Relaxed structures: HfTi3Si2C6

Biaxial strain was applied to HfTi3Si2C6 in the (0001) plane. Positive strain is tensile. Indices refer to the conventional cell of the ordered crystal (P3m1). The atoms and the rest of the lattice relaxed, so that the only stress is the imposed one.

HfTi3Si2C6 (P3m1), relaxed in LDA (VASP):
{"group": "P3m1", "cell": {"a": 3.251, "c": 16.02}, "sites": [["C", "1a", 0, 0, 0.2086], ["C", "1a", 0, 0, 0.5309], ["C", "1b", "1/3", "2/3", 0.3611], ["C", "1b", "1/3", "2/3", 0.888], ["C", "1c", "2/3", "1/3", 0.0359], ["C", "1c", "2/3", "1/3", 0.7219], ["Hf", "1a", 0, 0, 0.6669], ["Si", "1a", 0, 0, 0.3277], ["Si", "1b", "1/3", "2/3", 0.0034], ["Ti", "1b", "1/3", "2/3", 0.4897], ["Ti", "1c", "2/3", "1/3", 0.1645], ["Ti", "1c", "2/3", "1/3", 0.8476]]}

HfTi3Si2C6 (P3m1), relaxed in r2SCAN-L (VASP):
{"group": "P3m1", "cell": {"a": 3.287, "c": 16.205}, "sites": [["C", "1a", 0, 0, 0.2088], ["C", "1a", 0, 0, 0.5312], ["C", "1b", "1/3", "2/3", 0.3606], ["C", "1b", "1/3", "2/3", 0.8886], ["C", "1c", "2/3", "1/3", 0.0363], ["C", "1c", "2/3", "1/3", 0.7219], ["Hf", "1a", 0, 0, 0.6674], ["Si", "1a", 0, 0, 0.3264], ["Si", "1b", "1/3", "2/3", 0.003], ["Ti", "1b", "1/3", "2/3", 0.4893], ["Ti", "1c", "2/3", "1/3", 0.1649], ["Ti", "1c", "2/3", "1/3", 0.8479]]}

HfTi3Si2C6 (P3m1), -1.5% biaxial strain in the (0001) plane, relaxed in r2SCAN (our DFT code):
{"group": "P3m1", "cell": {"a": 3.237, "c": 16.359}, "sites": [["C", "1a", 0, 0, 0.2098], ["C", "1a", 0, 0, 0.5316], ["C", "1b", "1/3", "2/3", 0.3606], ["C", "1b", "1/3", "2/3", 0.8895], ["C", "1c", "2/3", "1/3", 0.0368], ["C", "1c", "2/3", "1/3", 0.722], ["Hf", "1a", 0, 0, 0.6665], ["Si", "1a", 0, 0, 0.3265], ["Si", "1b", "1/3", "2/3", 0.0032], ["Ti", "1b", "1/3", "2/3", 0.4883], ["Ti", "1c", "2/3", "1/3", 0.1645], ["Ti", "1c", "2/3", "1/3", 0.847]]}

HfTi3Si2C6 (P3m1), -1.5% biaxial strain in the (0001) plane, relaxed in PBEsol (our DFT code):
{"group": "P3m1", "cell": {"a": 3.221, "c": 16.294}, "sites": [["C", "1a", 0, 0, 0.2098], ["C", "1a", 0, 0, 0.5313], ["C", "1b", "1/3", "2/3", 0.361], ["C", "1b", "1/3", "2/3", 0.8893], ["C", "1c", "2/3", "1/3", 0.0367], ["C", "1c", "2/3", "1/3", 0.7221], ["Hf", "1a", 0, 0, 0.6658], ["Si", "1a", 0, 0, 0.3273], ["Si", "1b", "1/3", "2/3", 0.0036], ["Ti", "1b", "1/3", "2/3", 0.4885], ["Ti", "1c", "2/3", "1/3", 0.1643], ["Ti", "1c", "2/3", "1/3", 0.8466]]}

HfTi3Si2C6 (P3m1), -1.5% biaxial strain in the (0001) plane, relaxed in LDA (VASP):
{"group": "P3m1", "cell": {"a": 3.202, "c": 16.215}, "sites": [["C", "1a", 0, 0, 0.2099], ["C", "1a", 0, 0, 0.5313], ["C", "1b", "1/3", "2/3", 0.3611], ["C", "1b", "1/3", "2/3", 0.8894], ["C", "1c", "2/3", "1/3", 0.0367], ["C", "1c", "2/3", "1/3", 0.722], ["Hf", "1a", 0, 0, 0.6655], ["Si", "1a", 0, 0, 0.3276], ["Si", "1b", "1/3", "2/3", 0.0037], ["Ti", "1b", "1/3", "2/3", 0.4884], ["Ti", "1c", "2/3", "1/3", 0.1642], ["Ti", "1c", "2/3", "1/3", 0.8463]]}

HfTi3Si2C6 (P3m1), -1.5% biaxial strain in the (0001) plane, relaxed in r2SCAN-L (VASP):
{"group": "P3m1", "cell": {"a": 3.238, "c": 16.384}, "sites": [["C", "1a", 0, 0, 0.21], ["C", "1a", 0, 0, 0.5315], ["C", "1b", "1/3", "2/3", 0.3605], ["C", "1b", "1/3", "2/3", 0.8899], ["C", "1c", "2/3", "1/3", 0.037], ["C", "1c", "2/3", "1/3", 0.7221], ["Hf", "1a", 0, 0, 0.6662], ["Si", "1a", 0, 0, 0.3264], ["Si", "1b", "1/3", "2/3", 0.0034], ["Ti", "1b", "1/3", "2/3", 0.4881], ["Ti", "1c", "2/3", "1/3", 0.1645], ["Ti", "1c", "2/3", "1/3", 0.8467]]}

HfTi3Si2C6 (P3m1), -0.75% biaxial strain in the (0001) plane, relaxed in r2SCAN (our DFT code):
{"group": "P3m1", "cell": {"a": 3.261, "c": 16.272}, "sites": [["C", "1a", 0, 0, 0.2092], ["C", "1a", 0, 0, 0.5315], ["C", "1b", "1/3", "2/3", 0.3606], ["C", "1b", "1/3", "2/3", 0.8889], ["C", "1c", "2/3", "1/3", 0.0364], ["C", "1c", "2/3", "1/3", 0.7219], ["Hf", "1a", 0, 0, 0.6671], ["Si", "1a", 0, 0, 0.3266], ["Si", "1b", "1/3", "2/3", 0.003], ["Ti", "1b", "1/3", "2/3", 0.4888], ["Ti", "1c", "2/3", "1/3", 0.1647], ["Ti", "1c", "2/3", "1/3", 0.8475]]}

HfTi3Si2C6 (P3m1), -0.75% biaxial strain in the (0001) plane, relaxed in PBEsol (our DFT code):
{"group": "P3m1", "cell": {"a": 3.246, "c": 16.199}, "sites": [["C", "1a", 0, 0, 0.2091], ["C", "1a", 0, 0, 0.5311], ["C", "1b", "1/3", "2/3", 0.361], ["C", "1b", "1/3", "2/3", 0.8887], ["C", "1c", "2/3", "1/3", 0.0363], ["C", "1c", "2/3", "1/3", 0.7221], ["Hf", "1a", 0, 0, 0.6664], ["Si", "1a", 0, 0, 0.3273], ["Si", "1b", "1/3", "2/3", 0.0034], ["Ti", "1b", "1/3", "2/3", 0.4891], ["Ti", "1c", "2/3", "1/3", 0.1644], ["Ti", "1c", "2/3", "1/3", 0.8473]]}

HfTi3Si2C6 (P3m1), -0.75% biaxial strain in the (0001) plane, relaxed in LDA (VASP):
{"group": "P3m1", "cell": {"a": 3.226, "c": 16.119}, "sites": [["C", "1a", 0, 0, 0.2093], ["C", "1a", 0, 0, 0.5311], ["C", "1b", "1/3", "2/3", 0.3611], ["C", "1b", "1/3", "2/3", 0.8887], ["C", "1c", "2/3", "1/3", 0.0363], ["C", "1c", "2/3", "1/3", 0.7219], ["Hf", "1a", 0, 0, 0.6662], ["Si", "1a", 0, 0, 0.3276], ["Si", "1b", "1/3", "2/3", 0.0036], ["Ti", "1b", "1/3", "2/3", 0.4891], ["Ti", "1c", "2/3", "1/3", 0.1644], ["Ti", "1c", "2/3", "1/3", 0.8469]]}

HfTi3Si2C6 (P3m1), -0.75% biaxial strain in the (0001) plane, relaxed in r2SCAN-L (VASP):
{"group": "P3m1", "cell": {"a": 3.262, "c": 16.298}, "sites": [["C", "1a", 0, 0, 0.2094], ["C", "1a", 0, 0, 0.5314], ["C", "1b", "1/3", "2/3", 0.3606], ["C", "1b", "1/3", "2/3", 0.8892], ["C", "1c", "2/3", "1/3", 0.0366], ["C", "1c", "2/3", "1/3", 0.7219], ["Hf", "1a", 0, 0, 0.6668], ["Si", "1a", 0, 0, 0.3265], ["Si", "1b", "1/3", "2/3", 0.0032], ["Ti", "1b", "1/3", "2/3", 0.4887], ["Ti", "1c", "2/3", "1/3", 0.1646], ["Ti", "1c", "2/3", "1/3", 0.8472]]}

HfTi3Si2C6 (P3m1), +0.75% biaxial strain in the (0001) plane, relaxed in r2SCAN (our DFT code):
{"group": "P3m1", "cell": {"a": 3.311, "c": 16.098}, "sites": [["C", "1a", 0, 0, 0.208], ["C", "1a", 0, 0, 0.5313], ["C", "1b", "1/3", "2/3", 0.3607], ["C", "1b", "1/3", "2/3", 0.8876], ["C", "1c", "2/3", "1/3", 0.0358], ["C", "1c", "2/3", "1/3", 0.7218], ["Hf", "1a", 0, 0, 0.6683], ["Si", "1a", 0, 0, 0.3266], ["Si", "1b", "1/3", "2/3", 0.0026], ["Ti", "1b", "1/3", "2/3", 0.49], ["Ti", "1c", "2/3", "1/3", 0.165], ["Ti", "1c", "2/3", "1/3", 0.8486]]}

HfTi3Si2C6 (P3m1), +0.75% biaxial strain in the (0001) plane, relaxed in PBEsol (our DFT code):
{"group": "P3m1", "cell": {"a": 3.295, "c": 16.007}, "sites": [["C", "1a", 0, 0, 0.2078], ["C", "1a", 0, 0, 0.5308], ["C", "1b", "1/3", "2/3", 0.361], ["C", "1b", "1/3", "2/3", 0.8872], ["C", "1c", "2/3", "1/3", 0.0355], ["C", "1c", "2/3", "1/3", 0.722], ["Hf", "1a", 0, 0, 0.6678], ["Si", "1a", 0, 0, 0.3274], ["Si", "1b", "1/3", "2/3", 0.003], ["Ti", "1b", "1/3", "2/3", 0.4903], ["Ti", "1c", "2/3", "1/3", 0.1647], ["Ti", "1c", "2/3", "1/3", 0.8487]]}

HfTi3Si2C6 (P3m1), +0.75% biaxial strain in the (0001) plane, relaxed in LDA (VASP):
{"group": "P3m1", "cell": {"a": 3.275, "c": 15.922}, "sites": [["C", "1a", 0, 0, 0.2079], ["C", "1a", 0, 0, 0.5308], ["C", "1b", "1/3", "2/3", 0.3611], ["C", "1b", "1/3", "2/3", 0.8872], ["C", "1c", "2/3", "1/3", 0.0354], ["C", "1c", "2/3", "1/3", 0.7218], ["Hf", "1a", 0, 0, 0.6676], ["Si", "1a", 0, 0, 0.3277], ["Si", "1b", "1/3", "2/3", 0.0032], ["Ti", "1b", "1/3", "2/3", 0.4904], ["Ti", "1c", "2/3", "1/3", 0.1646], ["Ti", "1c", "2/3", "1/3", 0.8483]]}

HfTi3Si2C6 (P3m1), +0.75% biaxial strain in the (0001) plane, relaxed in r2SCAN-L (VASP):
{"group": "P3m1", "cell": {"a": 3.312, "c": 16.117}, "sites": [["C", "1a", 0, 0, 0.2082], ["C", "1a", 0, 0, 0.531], ["C", "1b", "1/3", "2/3", 0.3606], ["C", "1b", "1/3", "2/3", 0.8879], ["C", "1c", "2/3", "1/3", 0.036], ["C", "1c", "2/3", "1/3", 0.7219], ["Hf", "1a", 0, 0, 0.668], ["Si", "1a", 0, 0, 0.3264], ["Si", "1b", "1/3", "2/3", 0.0029], ["Ti", "1b", "1/3", "2/3", 0.4898], ["Ti", "1c", "2/3", "1/3", 0.165], ["Ti", "1c", "2/3", "1/3", 0.8485]]}

HfTi3Si2C6 (P3m1), +1.5% biaxial strain in the (0001) plane, relaxed in r2SCAN (our DFT code):
{"group": "P3m1", "cell": {"a": 3.335, "c": 16.009}, "sites": [["C", "1a", 0, 0, 0.2074], ["C", "1a", 0, 0, 0.5312], ["C", "1b", "1/3", "2/3", 0.3608], ["C", "1b", "1/3", "2/3", 0.8869], ["C", "1c", "2/3", "1/3", 0.0354], ["C", "1c", "2/3", "1/3", 0.7217], ["Hf", "1a", 0, 0, 0.669], ["Si", "1a", 0, 0, 0.3266], ["Si", "1b", "1/3", "2/3", 0.0024], ["Ti", "1b", "1/3", "2/3", 0.4906], ["Ti", "1c", "2/3", "1/3", 0.1651], ["Ti", "1c", "2/3", "1/3", 0.8492]]}

HfTi3Si2C6 (P3m1), +1.5% biaxial strain in the (0001) plane, relaxed in PBEsol (our DFT code):
{"group": "P3m1", "cell": {"a": 3.319, "c": 15.908}, "sites": [["C", "1a", 0, 0, 0.2071], ["C", "1a", 0, 0, 0.5306], ["C", "1b", "1/3", "2/3", 0.361], ["C", "1b", "1/3", "2/3", 0.8865], ["C", "1c", "2/3", "1/3", 0.035], ["C", "1c", "2/3", "1/3", 0.722], ["Hf", "1a", 0, 0, 0.6685], ["Si", "1a", 0, 0, 0.3274], ["Si", "1b", "1/3", "2/3", 0.0028], ["Ti", "1b", "1/3", "2/3", 0.491], ["Ti", "1c", "2/3", "1/3", 0.1648], ["Ti", "1c", "2/3", "1/3", 0.8494]]}

HfTi3Si2C6 (P3m1), +1.5% biaxial strain in the (0001) plane, relaxed in LDA (VASP):
{"group": "P3m1", "cell": {"a": 3.299, "c": 15.821}, "sites": [["C", "1a", 0, 0, 0.2072], ["C", "1a", 0, 0, 0.5306], ["C", "1b", "1/3", "2/3", 0.3611], ["C", "1b", "1/3", "2/3", 0.8865], ["C", "1c", "2/3", "1/3", 0.035], ["C", "1c", "2/3", "1/3", 0.7218], ["Hf", "1a", 0, 0, 0.6683], ["Si", "1a", 0, 0, 0.3278], ["Si", "1b", "1/3", "2/3", 0.003], ["Ti", "1b", "1/3", "2/3", 0.4911], ["Ti", "1c", "2/3", "1/3", 0.1648], ["Ti", "1c", "2/3", "1/3", 0.849]]}

HfTi3Si2C6 (P3m1), +1.5% biaxial strain in the (0001) plane, relaxed in r2SCAN-L (VASP):
{"group": "P3m1", "cell": {"a": 3.336, "c": 16.03}, "sites": [["C", "1a", 0, 0, 0.2075], ["C", "1a", 0, 0, 0.531], ["C", "1b", "1/3", "2/3", 0.3607], ["C", "1b", "1/3", "2/3", 0.8872], ["C", "1c", "2/3", "1/3", 0.0356], ["C", "1c", "2/3", "1/3", 0.7218], ["Hf", "1a", 0, 0, 0.6687], ["Si", "1a", 0, 0, 0.3264], ["Si", "1b", "1/3", "2/3", 0.0026], ["Ti", "1b", "1/3", "2/3", 0.4906], ["Ti", "1c", "2/3", "1/3", 0.1651], ["Ti", "1c", "2/3", "1/3", 0.8489]]}

HfTi3Si2C6 (P3m1), +1.5% biaxial strain in the (0001) plane, other dimensions held, relaxed in r2SCAN (our DFT code):
{"group": "P3m1", "cell": {"a": 3.335, "c": 16.185}, "sites": [["C", "1a", 0, 0, 0.2079], ["C", "1a", 0, 0, 0.5315], ["C", "1b", "1/3", "2/3", 0.361], ["C", "1b", "1/3", "2/3", 0.8873], ["C", "1c", "2/3", "1/3", 0.0358], ["C", "1c", "2/3", "1/3", 0.7216], ["Hf", "1a", 0, 0, 0.6686], ["Si", "1a", 0, 0, 0.3264], ["Si", "1b", "1/3", "2/3", 0.0023], ["Ti", "1b", "1/3", "2/3", 0.4903], ["Ti", "1c", "2/3", "1/3", 0.165], ["Ti", "1c", "2/3", "1/3", 0.8485]]}

HfTi3Si2C6 (P3m1), +1.5% biaxial strain in the (0001) plane, other dimensions held, relaxed in PBEsol (our DFT code):
{"group": "P3m1", "cell": {"a": 3.319, "c": 16.104}, "sites": [["C", "1a", 0, 0, 0.2077], ["C", "1a", 0, 0, 0.531], ["C", "1b", "1/3", "2/3", 0.3613], ["C", "1b", "1/3", "2/3", 0.887], ["C", "1c", "2/3", "1/3", 0.0355], ["C", "1c", "2/3", "1/3", 0.7218], ["Hf", "1a", 0, 0, 0.6681], ["Si", "1a", 0, 0, 0.3273], ["Si", "1b", "1/3", "2/3", 0.0027], ["Ti", "1b", "1/3", "2/3", 0.4907], ["Ti", "1c", "2/3", "1/3", 0.1647], ["Ti", "1c", "2/3", "1/3", 0.8485]]}

HfTi3Si2C6 (P3m1), +1.5% biaxial strain in the (0001) plane, other dimensions held, relaxed in LDA (VASP):
{"group": "P3m1", "cell": {"a": 3.299, "c": 16.021}, "sites": [["C", "1a", 0, 0, 0.2079], ["C", "1a", 0, 0, 0.531], ["C", "1b", "1/3", "2/3", 0.3614], ["C", "1b", "1/3", "2/3", 0.887], ["C", "1c", "2/3", "1/3", 0.0355], ["C", "1c", "2/3", "1/3", 0.7216], ["Hf", "1a", 0, 0, 0.6679], ["Si", "1a", 0, 0, 0.3276], ["Si", "1b", "1/3", "2/3", 0.0028], ["Ti", "1b", "1/3", "2/3", 0.4908], ["Ti", "1c", "2/3", "1/3", 0.1647], ["Ti", "1c", "2/3", "1/3", 0.8481]]}

HfTi3Si2C6 (P3m1), +1.5% biaxial strain in the (0001) plane, other dimensions held, relaxed in r2SCAN-L (VASP):
{"group": "P3m1", "cell": {"a": 3.336, "c": 16.205}, "sites": [["C", "1a", 0, 0, 0.2081], ["C", "1a", 0, 0, 0.5313], ["C", "1b", "1/3", "2/3", 0.3609], ["C", "1b", "1/3", "2/3", 0.8876], ["C", "1c", "2/3", "1/3", 0.036], ["C", "1c", "2/3", "1/3", 0.7216], ["Hf", "1a", 0, 0, 0.6683], ["Si", "1a", 0, 0, 0.3263], ["Si", "1b", "1/3", "2/3", 0.0025], ["Ti", "1b", "1/3", "2/3", 0.4902], ["Ti", "1c", "2/3", "1/3", 0.165], ["Ti", "1c", "2/3", "1/3", 0.8483]]}
